Relaxed structures: InAl2As2P

One point defect at a time was put into InAl2As2P: P-on-As antisite (next to 3 Al and 1 In); P-on-As antisite (next to 4 Al); In-on-P antisite. The perfect cell has 54 atoms. Its lattice was held, and the atoms relaxed.

A neutral P-on-As antisite (next to 3 Al and 1 In) in InAl2As2P (P3m1), 54-atom cell, relaxed in r2SCAN:
{"group": "R3m", "cell": {"a": 12.209, "c": 29.871}, "sites": [["Al", "9b", 0.1106, 0.5553, 0.0005], ["Al", "9b", 0.1107, 0.2215, 0.9998], ["Al", "9b", 0.111, 0.222, 0.6668], ["Al", "9b", 0.2169, 0.1084, 0.7764], ["Al", "9b", 0.2221, 0.4442, 0.1091], ["Al", "9b", 0.2222, 0.1111, 0.1093], ["As", "3a", 0, 0, 0.1358], ["As", "3a", 0, 0, 0.4686], ["As", "9b", 0.2214, 0.1107, 0.6939], ["As", "9b", 0.2219, 0.4438, 0.0266], ["As", "9b", 0.2222, 0.4444, 0.6934], ["As", "18c", 0.0011, 0.3343, 0.4688], ["In", "3a", 0, 0, 0.2242], ["In", "3a", 0, 0, 0.5571], ["In", "3a", 0, 0, 0.8885], ["In", "18c", 0, 0.3332, 0.2238], ["P", "3a", 0, 0, 0.802], ["P", "9b", 0.1106, 0.2211, 0.9207], ["P", "9b", 0.1108, 0.5554, 0.9216], ["P", "9b", 0.1111, 0.5556, 0.2546]]}

A neutral P-on-As antisite (next to 3 Al and 1 In) in InAl2As2P (P3m1), 54-atom cell, relaxed in PBEsol:
{"group": "R3m", "cell": {"a": 12.189, "c": 29.788}, "sites": [["Al", "9b", 0.1105, 0.5553, 0.3338], ["Al", "9b", 0.1107, 0.2214, 0.333], ["Al", "9b", 0.111, 0.222, 0.0001], ["Al", "9b", 0.2166, 0.1083, 0.1099], ["Al", "9b", 0.2221, 0.4442, 0.4425], ["Al", "9b", 0.2221, 0.1111, 0.4427], ["As", "3a", 0, 0, 0.4693], ["As", "3a", 0, 0, 0.8021], ["As", "9b", 0.2213, 0.1107, 0.0272], ["As", "9b", 0.2219, 0.4438, 0.3599], ["As", "9b", 0.2222, 0.4444, 0.0267], ["As", "18c", 0.0012, 0.3343, 0.8022], ["In", "3a", 0, 0, 0.2219], ["In", "3a", 0, 0, 0.5577], ["In", "3a", 0, 0, 0.8905], ["In", "18c", 0, 0.3332, 0.5572], ["P", "3a", 0, 0, 0.1356], ["P", "9b", 0.1105, 0.2211, 0.2538], ["P", "9b", 0.1107, 0.5554, 0.2547], ["P", "9b", 0.1111, 0.5555, 0.5877]]}

A neutral P-on-As antisite (next to 4 Al) in InAl2As2P (P3m1), 54-atom cell, relaxed in r2SCAN:
{"group": "R3m", "cell": {"a": 12.209, "c": 29.871}, "sites": [["Al", "3a", 0, 0, 0.3293], ["Al", "3a", 0, 0, 0.6651], ["Al", "3a", 0, 0, 0.9979], ["Al", "9b", 0.2171, 0.1085, 0.2231], ["Al", "9b", 0.2221, 0.4442, 0.5556], ["Al", "9b", 0.2222, 0.1111, 0.5558], ["Al", "18c", 0.0002, 0.3335, 0.3313], ["As", "3a", 0, 0, 0.5826], ["As", "3a", 0, 0, 0.9155], ["As", "9b", 0.1107, 0.2213, 0.3571], ["As", "9b", 0.1108, 0.5554, 0.358], ["As", "9b", 0.1111, 0.5555, 0.691], ["As", "18c", 0.0009, 0.3342, 0.9156], ["In", "9b", 0.1104, 0.5552, 0.4465], ["In", "9b", 0.1107, 0.2214, 0.4456], ["In", "9b", 0.111, 0.222, 0.1127], ["P", "3a", 0, 0, 0.249], ["P", "9b", 0.2212, 0.1106, 0.1441], ["P", "9b", 0.2219, 0.4437, 0.4767], ["P", "9b", 0.2222, 0.4444, 0.1435]]}

A neutral P-on-As antisite (next to 4 Al) in InAl2As2P (P3m1), 54-atom cell, relaxed in PBEsol:
{"group": "R3m", "cell": {"a": 12.189, "c": 29.788}, "sites": [["Al", "3a", 0, 0, 0.3293], ["Al", "3a", 0, 0, 0.6653], ["Al", "3a", 0, 0, 0.998], ["Al", "9b", 0.2168, 0.1084, 0.2231], ["Al", "9b", 0.2221, 0.4442, 0.5555], ["Al", "9b", 0.2221, 0.1111, 0.5557], ["Al", "18c", 0.0002, 0.3335, 0.3314], ["As", "3a", 0, 0, 0.5826], ["As", "3a", 0, 0, 0.9154], ["As", "9b", 0.1106, 0.2212, 0.3573], ["As", "9b", 0.1108, 0.5554, 0.3582], ["As", "9b", 0.1111, 0.5555, 0.6911], ["As", "18c", 0.001, 0.3342, 0.9155], ["In", "9b", 0.1104, 0.5552, 0.4466], ["In", "9b", 0.1107, 0.2214, 0.4457], ["In", "9b", 0.111, 0.222, 0.1127], ["P", "3a", 0, 0, 0.249], ["P", "9b", 0.2211, 0.1106, 0.1439], ["P", "9b", 0.2218, 0.4437, 0.4764], ["P", "9b", 0.2222, 0.4444, 0.1432]]}

A neutral In-on-P antisite in InAl2As2P (P3m1), 54-atom cell, spin-polarized, relaxed in r2SCAN:
{"group": "R3m", "cell": {"a": 12.209, "c": 29.871}, "sites": [["Al", "3a", 0, 0, 0.123], ["Al", "3a", 0, 0, 0.4426], ["Al", "3a", 0, 0, 0.7787], ["Al", "9b", 0.1071, 0.5535, 0.8896], ["Al", "9b", 0.1091, 0.5545, 0.5524], ["Al", "9b", 0.1094, 0.2187, 0.552], ["Al", "18c", 0.0002, 0.3321, 0.1113], ["As", "9b", 0.1056, 0.5528, 0.8084], ["As", "9b", 0.1102, 0.5551, 0.4705], ["As", "9b", 0.1104, 0.2208, 0.4697], ["As", "9b", 0.219, 0.1095, 0.5815], ["As", "9b", 0.2208, 0.4416, 0.5755], ["As", "9b", 0.2221, 0.4442, 0.9137], ["In", "3a", 0, 0, 0.0388], ["In", "9b", 0.2188, 0.4376, 0.6625], ["In", "9b", 0.2214, 0.1107, 0.6696], ["In", "9b", 0.2216, 0.4433, 0.0016], ["P", "3a", 0, 0, 0.3642], ["P", "3a", 0, 0, 0.7004], ["P", "18c", 0.0021, 0.335, 0.6989]]}

A neutral In-on-P antisite in InAl2As2P (P3m1), 54-atom cell, spin-polarized, relaxed in PBEsol:
{"group": "R3m", "cell": {"a": 12.189, "c": 29.788}, "sites": [["Al", "3a", 0, 0, 0.1237], ["Al", "3a", 0, 0, 0.4424], ["Al", "3a", 0, 0, 0.7789], ["Al", "9b", 0.1068, 0.5534, 0.8898], ["Al", "9b", 0.1088, 0.5544, 0.5525], ["Al", "9b", 0.1092, 0.2184, 0.552], ["Al", "18c", 0.0002, 0.332, 0.1112], ["As", "9b", 0.1052, 0.5526, 0.8084], ["As", "9b", 0.1101, 0.555, 0.4704], ["As", "9b", 0.1104, 0.2207, 0.4695], ["As", "9b", 0.2187, 0.1094, 0.5818], ["As", "9b", 0.2208, 0.4415, 0.5755], ["As", "9b", 0.2222, 0.4444, 0.9138], ["In", "3a", 0, 0, 0.0393], ["In", "9b", 0.2191, 0.4383, 0.6624], ["In", "9b", 0.2213, 0.1107, 0.6699], ["In", "9b", 0.2216, 0.4432, 0.0016], ["P", "3a", 0, 0, 0.3638], ["P", "3a", 0, 0, 0.7004], ["P", "18c", 0.0025, 0.3354, 0.6986]]}
